Magnetic moments of Lu4CoGa6Al6 (Im-3m)

The starting structure is that of Lu4NiGa12 (Im-3m), with Ni replaced by Co, and the Ga on one of its sites replaced by Al.

VASP relaxed the atoms and the lattice in PBE, with PBE PAW potentials (Al, Co, Ga_d, Lu_3), a 520 eV cutoff, Gaussian smearing of 0.1 eV and 5×5×5 k-points along the computed cell's own vectors. The spins are collinear and spin–orbit coupling is left out, so no moment has an orbital part. An atom's moment is the part within a sphere round it, so the atoms' moments needn't add up to the cell's.

Computing times, on virtual CPUs of a shared Intel Xeon server
Method | k-points | Work | Runs | Total CPU time
PBE (VASP) | 5×5×5 | 1 cell of 17 atoms, relaxed | 2 | 30 min
A total includes any relaxation, mostly from another method's geometry, and further runs for band edges, spin states, other properties or references, whose cells and meshes can differ.

The PBE formation energy is against the pure elements, each relaxed by the same method, and has no fitted corrections. In a test on known compounds, such values lay typically 0.05 eV per atom from measured enthalpies, and over 0.18 in one case of ten. It doesn't show whether the crystal is stable against other compounds.

Property | Method and value
Net spin moment of the 17-atom cell | PBE gives 0.00 μB
Formation energy | PBE gives −0.478 eV/atom
Volume | PBE gives 17.90 Å³ per atom

In PBE the state given has no atom with a moment of 0.1 μB or more, and no gap or one of under 0.1 eV. Its spins started with sizes of 2.5 μB on Co. The crystal was relaxed from a start with parallel spins. No antiparallel start was tried, and one might keep its moments. The relaxation kept the symmetry of the atoms and their starting spins. Any distortions of under 0.02 Å were then averaged out.

The crystal is cubic (Im-3m). Its 17-atom cell in JSON:
{"lattice_angstrom": [[-4.2371, 4.2371, 4.2371], [4.2371, -4.2371, 4.2371], [4.2371, 4.2371, -4.2371]], "species": ["Al", "Al", "Al", "Al", "Al", "Al", "Co", "Ga", "Ga", "Ga", "Ga", "Ga", "Ga", "Lu", "Lu", "Lu", "Lu"], "fractional": [[0.75, 0.25, 0.5], [0.75, 0.5, 0.25], [0.5, 0.25, 0.75], [0.25, 0.5, 0.75], [0.25, 0.75, 0.5], [0.5, 0.75, 0.25], [0.0, 0.0, 0.0], [0.717, 0.717, 0.0], [0.283, 0.0, 0.283], [0.0, 0.283, 0.283], [0.283, 0.283, 0.0], [0.717, 0.0, 0.717], [0.0, 0.717, 0.717], [0.0, 0.0, 0.5], [0.0, 0.5, 0.0], [0.5, 0.0, 0.0], [0.5, 0.5, 0.5]]}

Spin moments in μB, in the same order of atoms:
PBE: 0.00 0.00 0.00 0.00 0.00 0.00 0.00 0.00 0.00 0.00 0.00 0.00 0.00 0.00 0.00 0.00 0.00